Relaxed structures: WV3SeTe7

Biaxial strain was applied to WV3SeTe7 in the (001) plane. Positive strain is tensile. Indices refer to the conventional cell of the ordered crystal (Pm). The atoms and the rest of the lattice relaxed, so that the only stress is the imposed one.

WV3SeTe7 (Pm), -1% biaxial strain in the (001) plane, relaxed in r2SCAN+rVV10 (VASP):
{"group": "Pm", "cell": {"a": 6.283, "b": 3.417, "c": 13.358, "beta": 90.1}, "sites": [["Se", "1b", 0.4291, 0.5, 0.0948], ["Te", "1a", 0.0698, 0, 0.5973], ["Te", "1a", 0.4224, 0, 0.3475], ["Te", "1a", 0.5801, 0, 0.8973], ["Te", "1a", 0.9182, 0, 0.1566], ["Te", "1b", 0.0785, 0.5, 0.8537], ["Te", "1b", 0.5738, 0.5, 0.6466], ["Te", "1b", 0.9255, 0.5, 0.3986], ["V", "1a", 0.6785, 0, 0.5035], ["V", "1b", 0.316, 0.5, 0.4916], ["V", "1b", 0.8179, 0.5, 0.0113], ["W", "1a", 0.1902, 0, 0.0012]]}

WV3SeTe7 (Pm), -1% biaxial strain in the (001) plane, relaxed in rev-vdW-DF2 (VASP):
{"group": "Pm", "cell": {"a": 6.266, "b": 3.4, "c": 13.292, "beta": 90.04}, "sites": [["Se", "1b", 0.4319, 0.5, 0.9039], ["Te", "1a", 0.0683, 0, 0.4007], ["Te", "1a", 0.4234, 0, 0.6553], ["Te", "1a", 0.5813, 0, 0.1039], ["Te", "1a", 0.9185, 0, 0.8411], ["Te", "1b", 0.079, 0.5, 0.1493], ["Te", "1b", 0.5707, 0.5, 0.3505], ["Te", "1b", 0.925, 0.5, 0.6027], ["V", "1a", 0.6762, 0, 0.4961], ["V", "1b", 0.3163, 0.5, 0.5086], ["V", "1b", 0.8192, 0.5, 0.9886], ["W", "1a", 0.1902, 0, 0.9994]]}

WV3SeTe7 (Pm), -0.5% biaxial strain in the (001) plane, relaxed in r2SCAN+rVV10 (VASP):
{"group": "Pm", "cell": {"a": 6.314, "b": 3.434, "c": 13.306, "beta": 90.07}, "sites": [["Se", "1b", 0.4277, 0.5, 0.0947], ["Te", "1a", 0.0701, 0, 0.5974], ["Te", "1a", 0.4224, 0, 0.3479], ["Te", "1a", 0.58, 0, 0.8973], ["Te", "1a", 0.9172, 0, 0.1563], ["Te", "1b", 0.0788, 0.5, 0.8536], ["Te", "1b", 0.5746, 0.5, 0.6465], ["Te", "1b", 0.926, 0.5, 0.3986], ["V", "1a", 0.6796, 0, 0.5036], ["V", "1b", 0.3158, 0.5, 0.4918], ["V", "1b", 0.8175, 0.5, 0.011], ["W", "1a", 0.1902, 0, 0.0011]]}

WV3SeTe7 (Pm), -0.5% biaxial strain in the (001) plane, relaxed in rev-vdW-DF2 (VASP):
{"group": "Pm", "cell": {"a": 6.297, "b": 3.417, "c": 13.235, "beta": 90.06}, "sites": [["Se", "1b", 0.4308, 0.5, 0.904], ["Te", "1a", 0.0685, 0, 0.4008], ["Te", "1a", 0.4232, 0, 0.6549], ["Te", "1a", 0.5811, 0, 0.1039], ["Te", "1a", 0.9175, 0, 0.8413], ["Te", "1b", 0.0792, 0.5, 0.1494], ["Te", "1b", 0.5718, 0.5, 0.3506], ["Te", "1b", 0.9256, 0.5, 0.6025], ["V", "1a", 0.6772, 0, 0.4959], ["V", "1b", 0.3161, 0.5, 0.5084], ["V", "1b", 0.8189, 0.5, 0.9888], ["W", "1a", 0.1902, 0, 0.9994]]}

WV3SeTe7 (Pm), +0.5% biaxial strain in the (001) plane, relaxed in r2SCAN+rVV10 (VASP):
{"group": "Pm", "cell": {"a": 6.373, "b": 3.469, "c": 13.217, "beta": 90.03}, "sites": [["Se", "1b", 0.4266, 0.5, 0.9054], ["Te", "1a", 0.0689, 0, 0.4022], ["Te", "1a", 0.4212, 0, 0.6513], ["Te", "1a", 0.5822, 0, 0.1025], ["Te", "1a", 0.9168, 0, 0.8444], ["Te", "1b", 0.0815, 0.5, 0.1464], ["Te", "1b", 0.5737, 0.5, 0.3538], ["Te", "1b", 0.9249, 0.5, 0.6016], ["V", "1a", 0.6798, 0, 0.4962], ["V", "1b", 0.3133, 0.5, 0.5079], ["V", "1b", 0.8188, 0.5, 0.9894], ["W", "1a", 0.1922, 0, 0.999]]}

WV3SeTe7 (Pm), +0.5% biaxial strain in the (001) plane, relaxed in rev-vdW-DF2 (VASP):
{"group": "Pm", "cell": {"a": 6.356, "b": 3.452, "c": 13.14, "beta": 90.02}, "sites": [["Se", "1b", 0.4285, 0.5, 0.9041], ["Te", "1a", 0.0695, 0, 0.4007], ["Te", "1a", 0.4227, 0, 0.6542], ["Te", "1a", 0.5805, 0, 0.1039], ["Te", "1a", 0.9159, 0, 0.8418], ["Te", "1b", 0.0793, 0.5, 0.1495], ["Te", "1b", 0.574, 0.5, 0.3509], ["Te", "1b", 0.9264, 0.5, 0.6024], ["V", "1a", 0.6792, 0, 0.4957], ["V", "1b", 0.3159, 0.5, 0.5082], ["V", "1b", 0.818, 0.5, 0.9892], ["W", "1a", 0.1901, 0, 0.9995]]}

WV3SeTe7 (Pm), +1% biaxial strain in the (001) plane, relaxed in r2SCAN+rVV10 (VASP):
{"group": "Pm", "cell": {"a": 6.404, "b": 3.486, "c": 13.173, "beta": 90.06}, "sites": [["Se", "1b", 0.4254, 0.5, 0.9054], ["Te", "1a", 0.069, 0, 0.4021], ["Te", "1a", 0.4211, 0, 0.651], ["Te", "1a", 0.5826, 0, 0.1024], ["Te", "1a", 0.9162, 0, 0.8447], ["Te", "1b", 0.0822, 0.5, 0.1463], ["Te", "1b", 0.5738, 0.5, 0.354], ["Te", "1b", 0.9249, 0.5, 0.6017], ["V", "1a", 0.6806, 0, 0.4961], ["V", "1b", 0.3125, 0.5, 0.5078], ["V", "1b", 0.8189, 0.5, 0.9896], ["W", "1a", 0.1926, 0, 0.9989]]}

WV3SeTe7 (Pm), +1% biaxial strain in the (001) plane, relaxed in rev-vdW-DF2 (VASP):
{"group": "Pm", "cell": {"a": 6.387, "b": 3.469, "c": 13.098, "beta": 90.08}, "sites": [["Se", "1b", 0.4274, 0.5, 0.0959], ["Te", "1a", 0.0705, 0, 0.5993], ["Te", "1a", 0.4224, 0, 0.3462], ["Te", "1a", 0.5798, 0, 0.8962], ["Te", "1a", 0.9154, 0, 0.1579], ["Te", "1b", 0.0789, 0.5, 0.8506], ["Te", "1b", 0.5754, 0.5, 0.6489], ["Te", "1b", 0.9265, 0.5, 0.3976], ["V", "1a", 0.6804, 0, 0.5044], ["V", "1b", 0.3158, 0.5, 0.4919], ["V", "1b", 0.8175, 0.5, 0.0106], ["W", "1a", 0.19, 0, 0.0006]]}

WV3SeTe7 (Pm), +1% biaxial strain in the (001) plane, other dimensions held, relaxed in r2SCAN+rVV10 (VASP):
{"group": "Pm", "cell": {"a": 6.409, "b": 3.486, "c": 13.258, "beta": 90.11}, "sites": [["Se", "1b", 0.4251, 0.5, 0.0941], ["Te", "1a", 0.0704, 0, 0.5973], ["Te", "1a", 0.421, 0, 0.3498], ["Te", "1a", 0.5812, 0, 0.8981], ["Te", "1a", 0.9164, 0, 0.1546], ["Te", "1b", 0.0807, 0.5, 0.8546], ["Te", "1b", 0.5755, 0.5, 0.6451], ["Te", "1b", 0.925, 0.5, 0.3987], ["V", "1a", 0.6815, 0, 0.5037], ["V", "1b", 0.3133, 0.5, 0.4923], ["V", "1b", 0.8181, 0.5, 0.0105], ["W", "1a", 0.1918, 0, 0.0012]]}

WV3SeTe7 (Pm), +1% biaxial strain in the (001) plane, other dimensions held, relaxed in rev-vdW-DF2 (VASP):
{"group": "Pm", "cell": {"a": 6.392, "b": 3.469, "c": 13.183, "beta": 90.1}, "sites": [["Se", "1b", 0.4284, 0.5, 0.9048], ["Te", "1a", 0.0682, 0, 0.4012], ["Te", "1a", 0.4216, 0, 0.6529], ["Te", "1a", 0.5821, 0, 0.1034], ["Te", "1a", 0.9164, 0, 0.8429], ["Te", "1b", 0.0812, 0.5, 0.1485], ["Te", "1b", 0.573, 0.5, 0.3519], ["Te", "1b", 0.9254, 0.5, 0.602], ["V", "1a", 0.6788, 0, 0.4957], ["V", "1b", 0.3141, 0.5, 0.508], ["V", "1b", 0.819, 0.5, 0.9894], ["W", "1a", 0.1917, 0, 0.9994]]}
